Relaxed structures: Al4PAs3

In Al4PAs3, a fraction x of the As atoms was replaced by Sb. Every composition used one cell of 8 atoms with 3 of these sites, and the atoms and the lattice relaxed.

Al4PSb3 (I-42m), relaxed in PBEsol (VASP):
{"group": "I-42m", "cell": {"a": 5.991, "c": 11.944}, "sites": [["Al", "8i", 0.23, 0.23, 0.1178], ["P", "2a", 0, 0, 0], ["Sb", "2b", 0, 0, 0.5], ["Sb", "4d", 0, 0.5, 0.25]]}
